Relaxed structures: ThAu2Al2

Biaxial strain was applied to ThAu2Al2 in the (110) plane. Positive strain is tensile. The atoms and the rest of the lattice relaxed, so that the only stress is the imposed one.

ThAu2Al2 (P4/nmm), relaxed in r2SCAN (our DFT code):
{"group": "P4/nmm", "origin": 2, "cell": {"a": 4.397, "c": 10.411}, "sites": [["Al", "2b", 0.25, 0.75, 0.5], ["Al", "2c", 0.25, 0.25, 0.8695], ["Au", "2a", 0.25, 0.75, 0], ["Au", "2c", 0.25, 0.25, 0.6295], ["Th", "2c", 0.25, 0.25, 0.2469]]}

ThAu2Al2 (P4/nmm), relaxed in PBEsol (our DFT code):
{"group": "P4/nmm", "origin": 2, "cell": {"a": 4.374, "c": 10.323}, "sites": [["Al", "2b", 0.25, 0.75, 0.5], ["Al", "2c", 0.25, 0.25, 0.8693], ["Au", "2a", 0.25, 0.75, 0], ["Au", "2c", 0.25, 0.25, 0.6294], ["Th", "2c", 0.25, 0.25, 0.2472]]}

ThAu2Al2 (P4/nmm), relaxed in optB86b-vdW (VASP):
{"group": "P4/nmm", "origin": 2, "cell": {"a": 4.401, "c": 10.362}, "sites": [["Al", "2b", 0.25, 0.75, 0.5], ["Al", "2c", 0.25, 0.25, 0.8693], ["Au", "2a", 0.25, 0.75, 0], ["Au", "2c", 0.25, 0.25, 0.6292], ["Th", "2c", 0.25, 0.25, 0.2466]]}

ThAu2Al2 (P4/nmm), relaxed in TPSS (VASP):
{"group": "P4/nmm", "origin": 2, "cell": {"a": 4.407, "c": 10.364}, "sites": [["Al", "2b", 0.25, 0.75, 0.5], ["Al", "2c", 0.25, 0.25, 0.8691], ["Au", "2a", 0.25, 0.75, 0], ["Au", "2c", 0.25, 0.25, 0.6287], ["Th", "2c", 0.25, 0.25, 0.2479]]}

ThAu2Al2 (P4/nmm), -1.5% biaxial strain in the (110) plane, relaxed in r2SCAN (our DFT code):
{"group": "Cmme", "cell": {"a": 6.125, "b": 6.317, "c": 10.255}, "sites": [["Al", "4b", 0.25, 0, 0.5], ["Al", "4g", 0, 0.25, 0.1301], ["Au", "4a", 0.25, 0, 0], ["Au", "4g", 0, 0.25, 0.3718], ["Th", "4g", 0, 0.25, 0.7524]]}

ThAu2Al2 (P4/nmm), -1.5% biaxial strain in the (110) plane, relaxed in PBEsol (our DFT code):
{"group": "Cmme", "cell": {"a": 6.093, "b": 6.288, "c": 10.168}, "sites": [["Al", "4b", 0.25, 0, 0.5], ["Al", "4g", 0, 0.25, 0.1303], ["Au", "4a", 0.25, 0, 0], ["Au", "4g", 0, 0.25, 0.372], ["Th", "4g", 0, 0.25, 0.7522]]}

ThAu2Al2 (P4/nmm), -0.75% biaxial strain in the (110) plane, relaxed in r2SCAN (our DFT code):
{"group": "Cmme", "cell": {"a": 6.172, "b": 6.265, "c": 10.333}, "sites": [["Al", "4b", 0.25, 0, 0.5], ["Al", "4g", 0, 0.25, 0.1304], ["Au", "4a", 0.25, 0, 0], ["Au", "4g", 0, 0.25, 0.3711], ["Th", "4g", 0, 0.25, 0.7528]]}

ThAu2Al2 (P4/nmm), -0.75% biaxial strain in the (110) plane, relaxed in PBEsol (our DFT code):
{"group": "Cmme", "cell": {"a": 6.14, "b": 6.235, "c": 10.245}, "sites": [["Al", "4b", 0.25, 0, 0.5], ["Al", "4g", 0, 0.25, 0.1305], ["Au", "4a", 0.25, 0, 0], ["Au", "4g", 0, 0.25, 0.3713], ["Th", "4g", 0, 0.25, 0.7525]]}

ThAu2Al2 (P4/nmm), +0.75% biaxial strain in the (110) plane, relaxed in r2SCAN (our DFT code):
{"group": "Cmme", "cell": {"a": 6.175, "b": 6.265, "c": 10.489}, "sites": [["Al", "4b", 0.25, 0, 0.5], ["Al", "4g", 0, 0.25, 0.8695], ["Au", "4a", 0.25, 0, 0], ["Au", "4g", 0, 0.25, 0.6301], ["Th", "4g", 0, 0.25, 0.2466]]}

ThAu2Al2 (P4/nmm), +0.75% biaxial strain in the (110) plane, relaxed in PBEsol (our DFT code):
{"group": "Cmme", "cell": {"a": 6.142, "b": 6.233, "c": 10.4}, "sites": [["Al", "4b", 0.25, 0, 0.5], ["Al", "4g", 0, 0.25, 0.8693], ["Au", "4a", 0.25, 0, 0], ["Au", "4g", 0, 0.25, 0.63], ["Th", "4g", 0, 0.25, 0.247]]}

ThAu2Al2 (P4/nmm), +1.5% biaxial strain in the (110) plane, relaxed in r2SCAN (our DFT code):
{"group": "Cmme", "cell": {"a": 6.133, "b": 6.312, "c": 10.567}, "sites": [["Al", "4b", 0.25, 0, 0.5], ["Al", "4g", 0, 0.25, 0.8694], ["Au", "4a", 0.25, 0, 0], ["Au", "4g", 0, 0.25, 0.6306], ["Th", "4g", 0, 0.25, 0.2464]]}

ThAu2Al2 (P4/nmm), +1.5% biaxial strain in the (110) plane, relaxed in PBEsol (our DFT code):
{"group": "Cmme", "cell": {"a": 6.098, "b": 6.279, "c": 10.478}, "sites": [["Al", "4b", 0.25, 0, 0.5], ["Al", "4g", 0, 0.25, 0.8692], ["Au", "4a", 0.25, 0, 0], ["Au", "4g", 0, 0.25, 0.6305], ["Th", "4g", 0, 0.25, 0.2469]]}

ThAu2Al2 (P4/nmm), +1.5% biaxial strain in the (110) plane, relaxed in optB86b-vdW (VASP):
{"group": "Cmme", "cell": {"a": 6.138, "b": 6.318, "c": 10.518}, "sites": [["Al", "4b", 0.25, 0, 0.5], ["Al", "4g", 0, 0.25, 0.8691], ["Au", "4a", 0.25, 0, 0], ["Au", "4g", 0, 0.25, 0.6303], ["Th", "4g", 0, 0.25, 0.2463]]}

ThAu2Al2 (P4/nmm), +1.5% biaxial strain in the (110) plane, relaxed in TPSS (VASP):
{"group": "Cmme", "cell": {"a": 6.146, "b": 6.325, "c": 10.52}, "sites": [["Al", "4b", 0.25, 0, 0.5], ["Al", "4g", 0, 0.25, 0.8689], ["Au", "4a", 0.25, 0, 0], ["Au", "4g", 0, 0.25, 0.6297], ["Th", "4g", 0, 0.25, 0.2476]]}

ThAu2Al2 (P4/nmm), +1.5% biaxial strain in the (110) plane, other dimensions held, relaxed in r2SCAN (our DFT code):
{"group": "Cmme", "cell": {"a": 6.218, "b": 6.312, "c": 10.567}, "sites": [["Al", "4b", 0.25, 0, 0.5], ["Al", "4g", 0, 0.25, 0.8697], ["Au", "4a", 0.25, 0, 0], ["Au", "4g", 0, 0.25, 0.6301], ["Th", "4g", 0, 0.25, 0.2457]]}

ThAu2Al2 (P4/nmm), +1.5% biaxial strain in the (110) plane, other dimensions held, relaxed in PBEsol (our DFT code):
{"group": "Cmme", "cell": {"a": 6.186, "b": 6.279, "c": 10.478}, "sites": [["Al", "4b", 0.25, 0, 0.5], ["Al", "4g", 0, 0.25, 0.8696], ["Au", "4a", 0.25, 0, 0], ["Au", "4g", 0, 0.25, 0.6301], ["Th", "4g", 0, 0.25, 0.2461]]}
